Relaxed structures: PdGe

A uniaxial stress strained PdGe along [001]. Positive strain is tensile. The atoms and the rest of the lattice relaxed, so that the only stress is the imposed one.

PdGe (Pnma), -0.75% uniaxial strain along [001], relaxed in PBE (VASP):
{"group": "Pnma", "cell": {"a": 5.874, "b": 3.581, "c": 6.3}, "sites": [["Ge", "4c", 0.1857, 0.25, 0.4215], ["Pd", "4c", 0.0039, 0.25, 0.8099]]}

PdGe (Pnma), -1.5% uniaxial strain along [001], relaxed in PBE (VASP):
{"group": "Pnma", "cell": {"a": 5.862, "b": 3.61, "c": 6.252}, "sites": [["Ge", "4c", 0.1855, 0.25, 0.4197], ["Pd", "4c", 0.0044, 0.25, 0.8101]]}

PdGe (Pnma), -2.25% uniaxial strain along [001], relaxed in PBE (VASP):
{"group": "Pnma", "cell": {"a": 5.855, "b": 3.637, "c": 6.204}, "sites": [["Ge", "4c", 0.1853, 0.25, 0.418], ["Pd", "4c", 0.0048, 0.25, 0.8103]]}

PdGe (Pnma), -2.25% uniaxial strain along [001], other dimensions held, relaxed in PBE (VASP):
{"group": "Pnma", "cell": {"a": 5.876, "b": 3.558, "c": 6.204}, "sites": [["Ge", "4c", 0.1848, 0.25, 0.4211], ["Pd", "4c", 0.0054, 0.25, 0.8107]]}
